Computed properties of CoAuGa2Al2 (R-3m)

CoAuGa2Al2 was built from CoAuIn2Al2 (R-3m; itself made from PtIn2 by substitution) by replacing In by Ga.

How was it computed?
Structure relaxed by PBE in a DFT program. Relaxed separately: the machine-learned potential MACE-MPA-0 and r2SCAN.

Computing times, on virtual CPUs of a shared Intel Xeon (Granite Rapids) server
Method | k-points | One run
PBE | 10×10×10 | 60 s on 1 CPU
r2SCAN | 10×10×10 | 2.8 min on 1 CPU
MACE-MPA-0 | n/a | under 1 s on 1 CPU
One run is the wall time to compute the 6-atom cell from scratch, at fixed geometry with those k-points, plus any analysis of its bands, orbitals and charges, which differs between methods.

The density of states is a broadened average over interpolated bands, and can be 20% or more from the value at the Fermi level itself. The properties listed below are for a state with no moment on Co.

Where are the atoms?
The crystal is trigonal (R-3m). Its primitive cell in POSCAR format:
CoAuGa2Al2
1.0
2.0582 3.5649 0
-2.0582 3.5649 0
0 -2.3766 7.0262
Al Co Ga Au
2 1 2 1
Direct
0.1339 0.1339 0.4017
0.8661 0.8661 0.5983
0.5 0.5 0.5
0.3891 0.3891 0.1672
0.6109 0.6109 0.8328
0 0 0

What does the calculation predict?
Formation energy (eV/atom): PBE gives −0.305, MACE-MPA-0 gives −0.310, r2SCAN gives −0.276
Volume per atom (Å³): PBE gives 17.18, MACE-MPA-0 gives 17.17, r2SCAN gives 16.62
Bulk modulus (GPa): MACE-MPA-0 gives 92
Density of states at E_F (states/eV per atom): PBE gives 0.52, r2SCAN gives 0.49

It has no band gap in PBE.

What is known of its stability?
At 0 K, MACE-MPA-0 finds no imaginary vibration in a supercell of 24 atoms.